Crystal record: CsAu3Te2 (P-3m1)

CsAu3Te2 was derived from CsAu3Se2 (P-3m1) by replacing Se by Te.

Structure relaxed by r2SCAN in the program VASP. Also run on that structure: the hybrid HSE06@PBE (GPAW). Relaxed separately: PBEsol (VASP) and the machine-learned potential PET-OMat-S.

Computing times, on virtual CPUs of a shared Intel Xeon server
Method | k-points | One run
r2SCAN (VASP) | 5×5×5 | not given
r2SCAN (GPAW) | 5×5×5 | 3.1 min on 2 CPUs
PBEsol (VASP) | 5×5×5 | not given
SCAN (VASP) | 5×5×5 | not given
HSE06@PBE (GPAW) | 3×3×3 | 93 s on 2 CPUs
PET-OMat-S | n/a | under 1 s on 1 CPU
One run is the wall time to compute the 6-atom cell from scratch, at fixed geometry with those k-points, plus any analysis of its bands, orbitals and charges, which differs between methods.

Spin-orbit coupling is left out of the properties listed below, though the crystal holds Te.

Property | Method and value
Band gap (eV) | r2SCAN gives 2.35, HSE06@PBE gives 2.66, PBEsol gives 1.59
Formation energy (eV/atom) | r2SCAN gives −0.461, PBEsol gives −0.303, PET-OMat-S gives −0.436
Volume per atom (Å³) | r2SCAN gives 35.81, PBEsol gives 32.79, PET-OMat-S gives 39.87
Bulk modulus (GPa) | PBEsol gives 12, PET-OMat-S gives 6
Harmonic-mean electron mass (m_e) | r2SCAN gives 0.306, PBEsol gives 0.257
Harmonic-mean hole mass (m_e) | r2SCAN gives 0.94, PBEsol gives 0.61
Long-wavelength refractive index | PBEsol gives 2.74

In r2SCAN the gap is indirect; the valence edge is mainly Te p and Au d. Local-orbital PBEsol in the program SIESTA disagrees on the formation energy, giving −0.177 eV/atom.

At 0 K, PBEsol finds a vibration that is very soft or unstable, though local-orbital PBEsol in the program SIESTA finds no imaginary vibration at the zone centre.

The crystal is trigonal (P-3m1). Its primitive cell in fractional coordinates:
a, b, c = 6.764, 6.764, 5.423 Å; α, β, γ = 90°, 90°, 120°
Te 0.3333 0.6667 0.6822
Te 0.6667 0.3333 0.3178
Cs 0 0 0.5
Au 0 0.5 0
Au 0.5 0 0
Au 0.5 0.5 0